Relaxed structures: Ti2FePtSb2

In Ti2FePtSb2, a fraction x of the Pt atoms was replaced by Pd. Every composition used one cell of 12 atoms with 2 of these sites, and the atoms and the lattice relaxed.

Ti2FePtSb2 (I-42d), relaxed in PBEsol (VASP):
{"group": "I-42d", "cell": {"a": 6.022, "c": 11.892}, "sites": [["Fe", "4a", 0, 0, 0], ["Pt", "4b", 0, 0, 0.5], ["Sb", "8d", 0.2308, 0.25, 0.125], ["Ti", "8d", 0.2374, 0.75, 0.125]]}

Ti2FePtSb2 (I-42d), relaxed in r2SCAN (VASP):
{"group": "I-42d", "cell": {"a": 6.058, "c": 11.97}, "sites": [["Fe", "4a", 0, 0, 0], ["Pt", "4b", 0, 0, 0.5], ["Sb", "8d", 0.2311, 0.25, 0.125], ["Ti", "8d", 0.2372, 0.75, 0.125]]}

Ti4Fe2PdPtSb4 (I-4), relaxed in PBEsol (VASP):
{"group": "I-4", "cell": {"a": 6.015, "c": 11.877}, "sites": [["Fe", "2a", 0, 0, 0], ["Fe", "2c", 0, 0.5, 0.25], ["Pd", "2d", 0, 0.5, 0.75], ["Pt", "2b", 0, 0, 0.5], ["Sb", "8g", 0.2334, 0.2476, 0.1262], ["Ti", "8g", 0.2355, 0.7487, 0.1243]]}

Ti4Fe2PdPtSb4 (I-4), relaxed in r2SCAN (VASP):
{"group": "I-4", "cell": {"a": 6.053, "c": 11.957}, "sites": [["Fe", "2a", 0, 0, 0], ["Fe", "2c", 0, 0.5, 0.25], ["Pd", "2d", 0, 0.5, 0.75], ["Pt", "2b", 0, 0, 0.5], ["Sb", "8g", 0.2335, 0.2478, 0.1262], ["Ti", "8g", 0.2352, 0.7487, 0.1242]]}

Ti2FePdSb2 (I-42d), relaxed in PBEsol (VASP):
{"group": "I-42d", "cell": {"a": 6.007, "c": 11.862}, "sites": [["Fe", "4a", 0, 0, 0], ["Pd", "4b", 0, 0, 0.5], ["Sb", "8d", 0.236, 0.25, 0.125], ["Ti", "8d", 0.2338, 0.75, 0.125]]}

Ti2FePdSb2 (I-42d), relaxed in r2SCAN (VASP):
{"group": "I-42d", "cell": {"a": 6.049, "c": 11.944}, "sites": [["Fe", "4a", 0, 0, 0], ["Pd", "4b", 0, 0, 0.5], ["Sb", "8d", 0.236, 0.25, 0.125], ["Ti", "8d", 0.2332, 0.75, 0.125]]}
